Relaxed structures: MgCd4S3Te2

One point defect at a time was put into MgCd4S3Te2: S vacancy (site 1 of 2); Cd vacancy (next to 4 S); Te vacancy. The perfect cell has 30 atoms. Its lattice was held, and the atoms relaxed.

A neutral S vacancy (site 1 of 2) in MgCd4S3Te2 (I-4m2), 30-atom cell, relaxed in r2SCAN:
29
Lattice="4.3642 4.3642 0 8.7284 -4.3642 0 -2.1821 -2.1821 -15.0751" pbc="T T T"
Te 0 -2.182 -13.454
Te 4.369 -2.204 -13.424
Te 8.723 -2.161 -13.424
Cd 2.172 -2.197 -11.643
Cd 6.546 -2.182 -11.624
Cd 10.92 -2.167 -11.643
S 6.541 -4.359 -10.194
S 2.182 0 -10.223
S 6.551 -0.005 -10.194
Cd 0.002 -0.009 -8.819
Cd 4.362 0.009 -8.819
Cd 8.728 0 -8.782
S 4.321 -2.157 -7.406
S 8.772 -2.208 -7.406
S 4.364 2.182 -7.384
Cd 6.546 -2.182 -6.056
Cd 2.177 -2.157 -5.971
Cd 2.188 2.157 -5.971
S 6.419 0 -4.71
S 11.038 0 -4.71
Cd 0.561 -0.025 -3.765
Cd 3.803 0.025 -3.765
Cd 8.728 0 -3.412
Te 4.364 2.182 -1.919
Te 8.778 -2.303 -1.813
Te 4.314 -2.061 -1.813
Mg 6.546 -2.182 -0.127
Mg 6.498 2.138 -0.104
Mg 2.23 2.226 -0.104

A neutral S vacancy (site 1 of 2) in MgCd4S3Te2 (I-4m2), 30-atom cell, relaxed in PBEsol:
29
Lattice="4.3163 4.3163 0 8.6327 -4.3163 0 -2.1582 -2.1582 -15.0277" pbc="T T T"
Te 0 -2.158 -13.402
Te 4.322 -2.18 -13.366
Te 8.627 -2.137 -13.366
Cd 2.146 -2.173 -11.598
Cd 6.474 -2.158 -11.575
Cd 10.803 -2.143 -11.598
S 6.47 -4.313 -10.157
S 2.158 0 -10.186
S 6.479 -0.004 -10.157
Cd 0.003 -0.011 -8.78
Cd 4.314 0.011 -8.78
Cd 8.633 0 -8.746
S 8.676 -2.184 -7.374
S 4.273 -2.132 -7.374
S 4.316 2.158 -7.348
Cd 6.474 -2.158 -6.032
Cd 2.154 -2.12 -5.934
Cd 2.162 2.12 -5.934
S 6.342 0 -4.683
S 10.923 0 -4.683
Cd 0.571 -0.028 -3.797
Cd 3.746 0.028 -3.797
Cd 8.633 0 -3.385
Te 4.316 2.158 -1.966
Te 8.686 -2.306 -1.837
Te 4.263 -2.011 -1.837
Mg 6.474 -2.158 -0.133
Mg 6.417 2.11 -0.116
Mg 2.216 2.206 -0.116

A neutral Cd vacancy (next to 4 S) in MgCd4S3Te2 (I-4m2), 30-atom cell, relaxed in r2SCAN:
29
Lattice="4.3642 4.3642 0 8.7284 -4.3642 0 -2.1821 -2.1821 -15.0751" pbc="T T T"
Mg 4.365 -4.354 -15.065
Mg -0.001 -0.01 -15.065
Mg 4.364 0 -15.059
Te 8.728 -2.182 -13.365
Te 0.019 -2.184 -13.346
Te 4.345 -2.18 -13.346
Cd 6.534 -2.127 -11.499
Cd 2.194 2.127 -11.499
Cd 2.182 -2.182 -11.396
S 6.546 -4.364 -10.263
S 2.143 0.01 -10.2
S 6.585 -0.01 -10.2
Cd 0.003 -0.013 -8.849
Cd 8.726 0.013 -8.849
S 4.372 -2.187 -7.588
S 4.357 2.187 -7.588
S 8.728 -2.182 -7.505
Cd 2.182 -2.182 -6.37
Cd 6.485 -2.163 -6.268
Cd 2.244 2.163 -6.268
S 2.184 -0.015 -4.851
S 6.544 0.015 -4.851
S 10.91 0 -4.844
Cd 0.007 -0.002 -3.536
Cd 4.364 0 -3.534
Cd 8.722 0.002 -3.536
Te 4.364 -2.183 -1.703
Te 8.728 -2.182 -1.707
Te 4.364 2.183 -1.703

A neutral Cd vacancy (next to 4 S) in MgCd4S3Te2 (I-4m2), 30-atom cell, relaxed in PBEsol:
29
Lattice="4.3163 4.3163 0 8.6327 -4.3163 0 -2.1582 -2.1582 -15.0277" pbc="T T T"
Mg 4.316 -4.304 -15.016
Mg 0 -0.012 -15.016
Mg 4.316 0 -15.007
Te 0.024 -2.159 -13.276
Te 4.293 -2.157 -13.276
Te 8.633 -2.158 -13.301
Cd 6.468 -2.097 -11.454
Cd 2.165 2.097 -11.454
Cd 2.158 -2.158 -11.348
S 6.474 -4.316 -10.226
S 2.143 0.009 -10.141
S 6.489 -0.009 -10.141
Cd 0.006 -0.016 -8.822
Cd 8.627 0.016 -8.822
S 4.321 -2.142 -7.585
S 4.312 2.142 -7.585
S 8.633 -2.158 -7.485
Cd 2.158 -2.158 -6.352
Cd 6.407 -2.146 -6.255
Cd 2.225 2.146 -6.255
S 2.161 -0.014 -4.848
S 6.472 0.014 -4.848
S 10.791 0 -4.837
Cd 0.008 0 -3.532
Cd 4.316 0 -3.531
Cd 8.624 0 -3.532
Te 4.315 -2.16 -1.717
Te 8.633 -2.158 -1.72
Te 4.318 2.16 -1.717

A neutral Te vacancy in MgCd4S3Te2 (I-4m2), 30-atom cell, relaxed in r2SCAN:
29
Lattice="4.3642 4.3642 0 8.7284 -4.3642 0 -2.1821 -2.1821 -15.0751" pbc="T T T"
Mg 4.364 -4.364 -14.826
Te 4.108 -2.15 -13.169
Te 8.984 -2.214 -13.169
Cd 1.405 -2.135 -11.751
Cd 2.959 2.135 -11.751
Cd 6.546 -2.182 -11.574
S 6.575 -4.393 -10.307
S 2.182 0 -10.328
S 6.518 0.029 -10.307
Cd 8.762 -4.297 -8.963
Cd 4.33 -0.067 -8.963
Cd 8.728 0 -9.004
S 4.364 2.182 -7.593
S 4.366 -2.216 -7.53
S 8.727 -2.148 -7.53
Cd 2.158 -2.207 -6.241
Cd 6.546 -2.182 -6.203
Cd 2.206 2.207 -6.241
S 2.182 0 -4.834
S 6.545 -0.002 -4.78
S 10.911 0.002 -4.78
Cd 8.753 -4.33 -3.469
Cd 4.34 -0.035 -3.469
Cd 8.728 0 -3.415
Te 4.364 2.182 -1.679
Te 4.422 -2.172 -1.591
Te 8.671 -2.192 -1.591
Mg 10.907 -1.834 -0.083
Mg 6.55 1.834 -0.083

A neutral Te vacancy in MgCd4S3Te2 (I-4m2), 30-atom cell, relaxed in PBEsol:
29
Lattice="4.3163 4.3163 0 8.6327 -4.3163 0 -2.1582 -2.1582 -15.0277" pbc="T T T"
Mg 8.631 -4.117 -14.995
Mg 4.318 -0.199 -14.995
Mg 4.316 -4.316 -14.822
Te 8.886 -2.182 -13.12
Te 4.063 -2.134 -13.12
Cd 1.416 -2.117 -11.761
Cd 2.901 2.117 -11.761
Cd 6.474 -2.158 -11.548
S 6.511 -4.361 -10.301
S 2.158 0 -10.34
S 6.438 0.045 -10.301
Cd 8.633 0 -8.992
Cd 8.672 -4.256 -8.948
Cd 4.277 -0.061 -8.948
S 4.316 2.158 -7.578
S 4.318 -2.19 -7.527
S 8.631 -2.126 -7.527
Cd 2.139 -2.179 -6.214
Cd 6.474 -2.158 -6.185
Cd 2.178 2.179 -6.214
S 2.158 0 -4.808
S 6.477 -0.003 -4.767
S 10.788 0.003 -4.767
Cd 8.646 -4.3 -3.439
Cd 4.303 -0.016 -3.439
Cd 8.633 0 -3.388
Te 8.602 -2.176 -1.594
Te 4.347 -2.14 -1.594
Te 4.316 2.158 -1.642

A neutral Te vacancy in MgCd4S3Te2 (I-4m2), 30-atom cell, relaxed in r2SCAN+D3(BJ)-ATM:
29
Lattice="4.3493 4.3493 0 8.6987 -4.3493 0 -2.1747 -2.1747 -14.9843" pbc="T T T"
Mg 8.697 -4.117 -14.975
Mg 4.351 -0.232 -14.975
Mg 4.349 -4.349 -14.766
Te 8.943 -2.2 -13.095
Te 4.105 -2.15 -13.095
Cd 1.416 -2.129 -11.747
Cd 2.934 2.129 -11.747
Cd 6.524 -2.175 -11.497
S 6.561 -4.398 -10.265
S 2.175 0 -10.308
S 6.487 0.049 -10.265
Cd 8.699 0 -8.969
Cd 8.742 -4.286 -8.921
Cd 4.306 -0.064 -8.921
S 4.349 2.175 -7.554
S 4.352 -2.209 -7.5
S 8.696 -2.141 -7.5
Cd 2.154 -2.199 -6.201
Cd 6.524 -2.175 -6.166
Cd 10.894 -2.15 -6.201
S 2.175 0 -4.798
S 6.527 -0.002 -4.748
S 10.871 0.002 -4.748
Cd 8.716 -4.328 -3.431
Cd 4.332 -0.021 -3.431
Cd 8.699 0 -3.373
Te 4.382 -2.156 -1.569
Te 8.666 -2.193 -1.569
Te 4.349 2.175 -1.625
